Relaxed structures: SrFe2As2

Films of SrFe2As2 with (100) faces were cut to different thicknesses. Each has the bulk's composition, and bare surfaces. The in-plane lattice was held at the bulk's, and all atoms relaxed.

The (100) surface of SrFe2As2 (I4/mmm), 4.0 Å film, relaxed in PBE (GPAW) (doubtful):
10
Lattice="3.9728 0 0 0 11.6603 0 0 0 14.984" pbc="T T F"
As 1.986 2.842 5.759
As 1.986 8.818 5.759
Fe 0 3.01 6.937
Fe 0 8.65 6.937
Sr 1.986 5.83 7.415
Sr 0 0 7.569
Fe 1.986 2.82 8.047
Fe 1.986 8.84 8.047
As 0 2.988 9.225
As 0 8.672 9.225

The (100) surface of SrFe2As2 (I4/mmm), 6.0 Å film, spin-polarized, relaxed in PBE (GPAW):
15
Lattice="3.9728 0 0 0 11.6603 0 0 0 16.968" pbc="T T F"
As 1.986 1.79 6.284
As 1.986 9.87 6.284
Sr 1.986 5.83 6.376
Fe 0 2.831 6.857
Fe 0 8.829 6.857
Sr 0 0 8.484
Fe 1.986 2.945 8.484
As 0 4.458 8.484
As 0 7.202 8.484
Fe 1.986 8.716 8.484
Fe 0 2.831 10.111
Fe 0 8.829 10.111
Sr 1.986 5.83 10.592
As 1.986 1.79 10.684
As 1.986 9.87 10.684

The (100) surface of SrFe2As2 (I4/mmm), 7.9 Å film, spin-polarized, relaxed in PBE (GPAW):
20
Lattice="3.9728 0 0 0 11.6603 0 0 0 18.952" pbc="T T F"
As 1.986 2.312 6.205
As 1.986 9.348 6.205
Sr 1.986 5.83 6.56
Fe 0 3.193 7.031
Fe 0 8.467 7.031
Sr 0 0 7.609
Fe 1.986 3.179 8.542
Fe 1.986 8.482 8.542
As 0 4.489 8.974
As 0 7.171 8.974
As 1.986 1.341 9.978
As 1.986 10.319 9.978
Fe 0 2.651 10.41
Fe 0 9.009 10.41
Sr 1.986 5.83 11.343
Fe 1.986 2.637 11.921
Fe 1.986 9.023 11.921
Sr 0 0 12.392
As 0 3.518 12.747
As 0 8.142 12.747
